Relaxed structures: Sc2SeTe2

In Sc2SeTe2, every Sc atom was replaced by As or Bi. Each began in the structure of Sc2SeTe2, and the atoms and the lattice relaxed within its symmetry.

Sc2SeTe2 (R-3m), relaxed in optB88-vdW (CP2K):
{"group": "R-3m", "cell": {"a": 4.015, "c": 30.161}, "sites": [["Sc", "6c", 0, 0, 0.3901], ["Se", "3a", 0, 0, 0], ["Te", "6c", 0, 0, 0.2228]]}

As2SeTe2 (R-3m), relaxed in r2SCAN+rVV10 (our DFT code):
{"group": "R-3m", "cell": {"a": 3.954, "c": 29.5}, "sites": [["As", "6c", 0, 0, 0.3899], ["Se", "3a", 0, 0, 0], ["Te", "6c", 0, 0, 0.222]]}

As2SeTe2 (R-3m), relaxed in rVV10 (our DFT code):
{"group": "R-3m", "cell": {"a": 4.055, "c": 29.396}, "sites": [["As", "6c", 0, 0, 0.3917], ["Se", "3a", 0, 0, 0], ["Te", "6c", 0, 0, 0.2192]]}

As2SeTe2 (R-3m), relaxed in LDA (VASP):
{"group": "R-3m", "cell": {"a": 3.926, "c": 28.161}, "sites": [["As", "6c", 0, 0, 0.3912], ["Se", "3a", 0, 0, 0], ["Te", "6c", 0, 0, 0.2178]]}

As2SeTe2 (R-3m), relaxed in optB88-vdW (CP2K):
{"group": "R-3m", "cell": {"a": 4.048, "c": 29.649}, "sites": [["As", "6c", 0, 0, 0.3906], ["Se", "3a", 0, 0, 0], ["Te", "6c", 0, 0, 0.2206]]}

Bi2SeTe2 (R-3m), relaxed in r2SCAN+rVV10 (our DFT code):
{"group": "R-3m", "cell": {"a": 4.304, "c": 30.823}, "sites": [["Bi", "6c", 0, 0, 0.3932], ["Se", "3a", 0, 0, 0], ["Te", "6c", 0, 0, 0.2164]]}

Bi2SeTe2 (R-3m), relaxed in LDA (VASP):
{"group": "R-3m", "cell": {"a": 4.269, "c": 29.333}, "sites": [["Bi", "6c", 0, 0, 0.3949], ["Se", "3a", 0, 0, 0], ["Te", "6c", 0, 0, 0.2116]]}

Bi2SeTe2 (R-3m), relaxed in optB88-vdW (CP2K):
{"group": "R-3m", "cell": {"a": 4.402, "c": 30.939}, "sites": [["Bi", "6c", 0, 0, 0.3937], ["Se", "3a", 0, 0, 0], ["Te", "6c", 0, 0, 0.2151]]}

As2SeTe2 (R-3m), held on the lattice of Sc2SeTe2, relaxed in r2SCAN+rVV10 (our DFT code):
{"group": "R-3m", "cell": {"a": 3.995, "c": 29.793}, "sites": [["As", "6c", 0, 0, 0.3892], ["Se", "3a", 0, 0, 0], ["Te", "6c", 0, 0, 0.2235]]}

As2SeTe2 (R-3m), held on the lattice of Sc2SeTe2, relaxed in rVV10 (our DFT code):
{"group": "R-3m", "cell": {"a": 4.033, "c": 29.862}, "sites": [["As", "6c", 0, 0, 0.3913], ["Se", "3a", 0, 0, 0], ["Te", "6c", 0, 0, 0.2201]]}

As2SeTe2 (R-3m), held on the lattice of Sc2SeTe2, relaxed in LDA (VASP):
{"group": "R-3m", "cell": {"a": 3.883, "c": 28.665}, "sites": [["As", "6c", 0, 0, 0.3909], ["Se", "3a", 0, 0, 0], ["Te", "6c", 0, 0, 0.2186]]}

As2SeTe2 (R-3m), held on the lattice of Sc2SeTe2, relaxed in optB88-vdW (CP2K):
{"group": "R-3m", "cell": {"a": 4.014, "c": 30.161}, "sites": [["As", "6c", 0, 0, 0.3901], ["Se", "3a", 0, 0, 0], ["Te", "6c", 0, 0, 0.2215]]}
